CoPdNi4 (F-43m)

This crystal was built from MnPdNi4 (F-43m) by replacing Mn by Co.

We optimised the atoms and lattice with plane-wave PBEsol in our DFT code, keeping the symmetry. For comparison we relaxed it with the hybrid HSE06 (our DFT code) and the machine-learned potential MACE-MPA-0.

Computing times, on virtual CPUs of a shared AMD EPYC server
Method | k-points | One run
PBEsol (our DFT code) | 9×9×9 | 45 s on 1 CPU
r2SCAN (our DFT code) | 9×9×9 | 44 s on 1 CPU
mBEEF (VASP) | 9×9×9 | not given
HSE06 (our DFT code) | 7×7×7 | 70 s on 8 CPUs
MACE-MPA-0 | n/a | under 1 s on 1 CPU
PBEsol+DMFT (w2dynamics) | 16×16×16 | not given
One run is the wall time to compute the 6-atom cell from scratch, at fixed geometry with those k-points, plus any analysis of its bands, orbitals and charges, which differs between methods. DMFT's k-points and times are for primitive cells, which can have fewer atoms, and one run covers its bands and all the iterations of its loop.

A machine-learned potential finds that this structure, once disturbed, distorts and gains at least 83 meV per atom. HSE06 tends to make a metal's bands too wide and its moments too large, so a GGA is often nearer to measurement. The density of states is a broadened average over interpolated bands, and can be 20% or more from the value at the Fermi level itself. The spins were started parallel, and another order may lie lower.

data_CoPdNi4
_symmetry_space_group_name_H-M 'F-43m'
_symmetry_Int_Tables_number 216
_cell_length_a 6.501
_cell_length_b 6.501
_cell_length_c 6.501
_cell_angle_alpha 90
_cell_angle_beta 90
_cell_angle_gamma 90
loop_
_atom_site_label
_atom_site_fract_x
_atom_site_fract_y
_atom_site_fract_z
Co1 0 0 0
Ni1 0.1252 0.1252 0.6252
Pd1 0.25 0.25 0.25

Property | Method and value
Formation energy (eV/atom) | PBEsol gives 0.156, MACE-MPA-0 gives 0.142
Spin moment per atom (μB) | PBEsol gives 0.77, HSE06 gives 1.04
Volume per atom (Å³) | PBEsol gives 11.45, MACE-MPA-0 gives 12.19
Bulk modulus (GPa) | PBEsol gives 211, MACE-MPA-0 gives 198
Density of states at E_F (states/eV per atom) | PBEsol gives 1.56, HSE06 gives 0.44
Shear modulus (GPa) | PBEsol gives 92, MACE-MPA-0 gives 71

It has no band gap in PBEsol, and the states at the Fermi level are mainly Ni d and Co d. It has none in HSE06 either. r2SCAN in our DFT code disagrees on the bulk modulus, giving 138 GPa. Dynamical mean-field theory (PBEsol+DMFT in w2dynamics; U = 7.3 eV and J = 0.88 eV on Co d; U = 8.5 eV and J = 0.93 eV on Ni d; U = 5.1 eV and J = 0.7 eV on Pd d) describes the paramagnet at 600 K. Such results depend on U and J. The paramagnet is a bad metal, in which d electrons of Co scatter too strongly to form quasiparticles, so it has no mass enhancement. It has unscreened d moments of up to 1.6 μB.

At 0 K, PBEsol finds it unstable, with imaginary vibration at the zone centre (down to 28i cm⁻¹), though r2SCAN in our DFT code finds no imaginary vibration at the zone centre. In PBEsol it is unstable against its elements.